Relaxed structures: Sr2MgS3

One point defect at a time was put into Sr2MgS3: S vacancy (next to 3 Mg and 3 Sr); Sr vacancy; Cu interstitial. The perfect cell has 24 atoms. Its lattice was held, and the atoms relaxed.

Sr2MgS3 (P-3m1), relaxed in r2SCAN+rVV10:
{"group": "P-3m1", "cell": {"a": 4.061, "c": 9.972}, "sites": [["Mg", "1a", 0, 0, 0], ["S", "1b", 0, 0, 0.5], ["S", "2d", "1/3", "2/3", 0.8613], ["Sr", "2d", "1/3", "2/3", 0.3196]]}

A neutral S vacancy (next to 3 Mg and 3 Sr) in Sr2MgS3 (P-3m1), 24-atom cell, relaxed in r2SCAN:
{"group": "P3m1", "cell": {"a": 8.155, "c": 10.009}, "sites": [["Mg", "1b", "1/3", "2/3", 0.9989], ["Mg", "3d", 0.3371, 0.1685, 0.0002], ["S", "1b", "1/3", "2/3", 0.5021], ["S", "1c", "2/3", "1/3", 0.1392], ["S", "3d", 0.0003, 0.5002, 0.8609], ["S", "3d", 0.1657, 0.3315, 0.1365], ["S", "3d", 0.3332, 0.1666, 0.4996], ["Sr", "1a", 0, 0, 0.3197], ["Sr", "1c", "2/3", "1/3", 0.6802], ["Sr", "3d", 0.001, 0.5005, 0.3202], ["Sr", "3d", 0.1657, 0.3315, 0.6823]]}

A neutral S vacancy (next to 3 Mg and 3 Sr) in Sr2MgS3 (P-3m1), 24-atom cell, relaxed in PBEsol:
{"group": "P3m1", "cell": {"a": 8.083, "c": 9.886}, "sites": [["Mg", "1b", "1/3", "2/3", 0.9991], ["Mg", "3d", 0.3349, 0.1675, 0.9996], ["S", "1b", "1/3", "2/3", 0.5024], ["S", "1c", "2/3", "1/3", 0.1393], ["S", "3d", 0.0006, 0.5003, 0.8605], ["S", "3d", 0.1658, 0.3316, 0.1371], ["S", "3d", 0.3331, 0.1665, 0.4999], ["Sr", "1a", 0, 0, 0.3201], ["Sr", "1c", "2/3", "1/3", 0.6806], ["Sr", "3d", 0.0006, 0.5003, 0.32], ["Sr", "3d", 0.166, 0.332, 0.6821]]}

A neutral S vacancy (next to 3 Mg and 3 Sr) in Sr2MgS3 (P-3m1), 24-atom cell, relaxed in r2SCAN+rVV10:
{"group": "P3m1", "cell": {"a": 8.123, "c": 9.972}, "sites": [["Mg", "1b", "1/3", "2/3", 0.9989], ["Mg", "3d", 0.3362, 0.1681, 0], ["S", "1b", "1/3", "2/3", 0.5023], ["S", "1c", "2/3", "1/3", 0.1391], ["S", "3d", 0.0003, 0.5002, 0.861], ["S", "3d", 0.1657, 0.3314, 0.1364], ["S", "3d", 0.3332, 0.1666, 0.4996], ["Sr", "1a", 0, 0, 0.3197], ["Sr", "1c", "2/3", "1/3", 0.6803], ["Sr", "3d", 0.001, 0.5005, 0.32], ["Sr", "3d", 0.1656, 0.3313, 0.6825]]}

A neutral Sr vacancy in Sr2MgS3 (P-3m1), 24-atom cell, spin-polarized, relaxed in r2SCAN:
{"group": "P3m1", "cell": {"a": 8.155, "c": 10.009}, "sites": [["Mg", "1b", "1/3", "2/3", 0.0001], ["Mg", "3d", 0.3212, 0.1606, 0.0072], ["S", "1a", 0, 0, 0.8587], ["S", "1b", "1/3", "2/3", 0.4974], ["S", "1c", "2/3", "1/3", 0.1358], ["S", "3d", 0.0036, 0.5018, 0.8626], ["S", "3d", 0.1687, 0.3374, 0.1308], ["S", "3d", 0.3455, 0.1728, 0.5051], ["Sr", "1c", "2/3", "1/3", 0.6905], ["Sr", "3d", 0.1659, 0.3318, 0.6756], ["Sr", "3d", 0.5004, 0.0008, 0.318]]}

A neutral Sr vacancy in Sr2MgS3 (P-3m1), 24-atom cell, spin-polarized, relaxed in PBEsol:
{"group": "P3m1", "cell": {"a": 8.083, "c": 9.886}, "sites": [["Mg", "1b", "1/3", "2/3", 0.0018], ["Mg", "3d", 0.3224, 0.1612, 0.0066], ["S", "1a", 0, 0, 0.8584], ["S", "1b", "1/3", "2/3", 0.4977], ["S", "1c", "2/3", "1/3", 0.1356], ["S", "3d", 0.003, 0.5015, 0.8622], ["S", "3d", 0.1689, 0.3379, 0.1316], ["S", "3d", 0.3456, 0.1728, 0.5051], ["Sr", "1c", "2/3", "1/3", 0.6894], ["Sr", "3d", 0.1658, 0.3316, 0.6755], ["Sr", "3d", 0.5004, 0.0008, 0.318]]}

A neutral Sr vacancy in Sr2MgS3 (P-3m1), 24-atom cell, spin-polarized, relaxed in r2SCAN+rVV10:
{"group": "P3m1", "cell": {"a": 8.123, "c": 9.972}, "sites": [["Mg", "1b", "1/3", "2/3", 0.0003], ["Mg", "3d", 0.322, 0.161, 0.007], ["S", "1a", 0, 0, 0.8589], ["S", "1b", "1/3", "2/3", 0.4977], ["S", "1c", "2/3", "1/3", 0.1355], ["S", "3d", 0.0033, 0.5017, 0.8628], ["S", "3d", 0.1683, 0.3366, 0.1315], ["S", "3d", 0.3443, 0.1722, 0.5044], ["Sr", "1c", "2/3", "1/3", 0.6897], ["Sr", "3d", 0.1659, 0.3318, 0.6758], ["Sr", "3d", 0.5003, 0.0006, 0.3179]]}

A neutral Cu interstitial in Sr2MgS3 (P-3m1), 24-atom cell, spin-polarized, relaxed in r2SCAN:
{"group": "P3m1", "cell": {"a": 8.155, "c": 10.009}, "sites": [["Cu", "1a", 0, 0, 0.1692], ["Mg", "1a", 0, 0, 0.9297], ["Mg", "3d", 0.0032, 0.5016, 0.9954], ["S", "1a", 0, 0, 0.4966], ["S", "1b", "1/3", "2/3", 0.1295], ["S", "1c", "2/3", "1/3", 0.8641], ["S", "3d", 0.1682, 0.3365, 0.8503], ["S", "3d", 0.3258, 0.1629, 0.1375], ["S", "3d", 0.5016, 0.0032, 0.4967], ["Sr", "1b", "1/3", "2/3", 0.6696], ["Sr", "1c", "2/3", "1/3", 0.3158], ["Sr", "3d", 0.1725, 0.345, 0.3251], ["Sr", "3d", 0.3381, 0.1691, 0.6701]]}

A neutral Cu interstitial in Sr2MgS3 (P-3m1), 24-atom cell, spin-polarized, relaxed in PBEsol:
{"group": "P3m1", "cell": {"a": 8.083, "c": 9.886}, "sites": [["Cu", "1a", 0, 0, 0.1731], ["Mg", "1a", 0, 0, 0.9309], ["Mg", "3d", 0.0035, 0.5018, 0.995], ["S", "1a", 0, 0, 0.4943], ["S", "1b", "1/3", "2/3", 0.1298], ["S", "1c", "2/3", "1/3", 0.8644], ["S", "3d", 0.169, 0.3381, 0.8497], ["S", "3d", 0.3245, 0.1623, 0.1375], ["S", "3d", 0.502, 0.004, 0.4968], ["Sr", "1b", "1/3", "2/3", 0.6688], ["Sr", "1c", "2/3", "1/3", 0.3151], ["Sr", "3d", 0.1734, 0.3469, 0.3253], ["Sr", "3d", 0.3376, 0.1688, 0.6703]]}

A neutral Cu interstitial in Sr2MgS3 (P-3m1), 24-atom cell, spin-polarized, relaxed in r2SCAN+rVV10:
{"group": "P3m1", "cell": {"a": 8.123, "c": 9.972}, "sites": [["Cu", "1a", 0, 0, 0.17], ["Mg", "1a", 0, 0, 0.9304], ["Mg", "3d", 0.0031, 0.5016, 0.9953], ["S", "1a", 0, 0, 0.4958], ["S", "1b", "1/3", "2/3", 0.1295], ["S", "1c", "2/3", "1/3", 0.864], ["S", "3d", 0.1685, 0.3369, 0.8505], ["S", "3d", 0.326, 0.163, 0.1372], ["S", "3d", 0.5017, 0.0034, 0.4968], ["Sr", "1b", "1/3", "2/3", 0.6695], ["Sr", "1c", "2/3", "1/3", 0.3157], ["Sr", "3d", 0.1728, 0.3455, 0.3249], ["Sr", "3d", 0.338, 0.169, 0.6703]]}
